Relaxed structures: LaBiRuAlO6

In LaBiRuAlO6, every Ru atom was replaced by Sc, Ti or Fe. Each began in the structure of LaBiRuAlO6, and the atoms and the lattice relaxed within its symmetry.

LaBiScAlO6 (R3), relaxed in r2SCAN:
{"group": "R3", "cell": {"a": 5.595, "c": 13.406}, "sites": [["Al", "3a", 0, 0, 0.5028], ["Bi", "3a", 0, 0, 0.2752], ["La", "3a", 0, 0, 0.7521], ["O", "9b", 0.0154, 0.4383, 0.2456], ["O", "9b", 0.1137, 0.7495, 0.0778], ["Sc", "3a", 0, 0, 0.9997]]}

LaBiScAlO6 (R3), relaxed in HSE03:
{"group": "R3", "cell": {"a": 5.59, "c": 13.387}, "sites": [["Al", "3a", 0, 0, 0.5032], ["Bi", "3a", 0, 0, 0.2768], ["La", "3a", 0, 0, 0.7523], ["O", "9b", 0.0147, 0.4379, 0.2456], ["O", "9b", 0.1123, 0.7473, 0.0771], ["Sc", "3a", 0, 0, 0.9995]]}

LaBiScAlO6 (R3), relaxed in HSE06:
{"group": "R3", "cell": {"a": 5.588, "c": 13.381}, "sites": [["Al", "3a", 0, 0, 0.5032], ["Bi", "3a", 0, 0, 0.2769], ["La", "3a", 0, 0, 0.7523], ["O", "9b", 0.0147, 0.438, 0.2456], ["O", "9b", 0.1124, 0.7473, 0.0771], ["Sc", "3a", 0, 0, 0.9994]]}

LaBiTiAlO6 (R3), spin-polarized, relaxed in PBEsol:
{"group": "R3", "cell": {"a": 5.515, "c": 13.034}, "sites": [["Al", "3a", 0, 0, 0.5007], ["Bi", "3a", 0, 0, 0.2578], ["La", "3a", 0, 0, 0.7518], ["O", "9b", 0.0083, 0.4467, 0.2486], ["O", "9b", 0.1184, 0.7677, 0.0798], ["Ti", "3a", 0, 0, 0.0047]]}

LaBiTiAlO6 (R3), spin-polarized, relaxed in HSE03:
{"group": "R3", "cell": {"a": 5.563, "c": 13.089}, "sites": [["Al", "3a", 0, 0, 0.503], ["Bi", "3a", 0, 0, 0.2728], ["La", "3a", 0, 0, 0.7546], ["O", "9b", 0.014, 0.4416, 0.2477], ["O", "9b", 0.1168, 0.7556, 0.0758], ["Ti", "3a", 0, 0, 0.9991]]}

LaBiTiAlO6 (R3), spin-polarized, relaxed in HSE06:
{"group": "R3", "cell": {"a": 5.561, "c": 13.087}, "sites": [["Al", "3a", 0, 0, 0.503], ["Bi", "3a", 0, 0, 0.2731], ["La", "3a", 0, 0, 0.7546], ["O", "9b", 0.014, 0.4417, 0.2477], ["O", "9b", 0.1169, 0.7555, 0.0757], ["Ti", "3a", 0, 0, 0.999]]}

LaBiFeAlO6 (R3), spin-polarized, not the ground state, relaxed in PBEsol:
{"group": "R3", "cell": {"a": 5.486, "c": 13.196}, "sites": [["Al", "3a", 0, 0, 0.5022], ["Bi", "3a", 0, 0, 0.2699], ["Fe", "3a", 0, 0, 0.0013], ["La", "3a", 0, 0, 0.7537], ["O", "9b", 0.0089, 0.4374, 0.2463], ["O", "9b", 0.1156, 0.7604, 0.078]]}

LaBiFeAlO6 (R3), spin-polarized, not the ground state, relaxed in HSE03:
{"group": "R3", "cell": {"a": 5.493, "c": 13.263}, "sites": [["Al", "3a", 0, 0, 0.5032], ["Bi", "3a", 0, 0, 0.2742], ["Fe", "3a", 0, 0, 0.9999], ["La", "3a", 0, 0, 0.7547], ["O", "9b", 0.0084, 0.4412, 0.246], ["O", "9b", 0.1186, 0.7617, 0.0767]]}

LaBiFeAlO6 (R3), spin-polarized, not the ground state, relaxed in HSE06:
{"group": "R3", "cell": {"a": 5.491, "c": 13.257}, "sites": [["Al", "3a", 0, 0, 0.5032], ["Bi", "3a", 0, 0, 0.2743], ["Fe", "3a", 0, 0, 0.9998], ["La", "3a", 0, 0, 0.7547], ["O", "9b", 0.0084, 0.4414, 0.246], ["O", "9b", 0.1188, 0.7619, 0.0766]]}
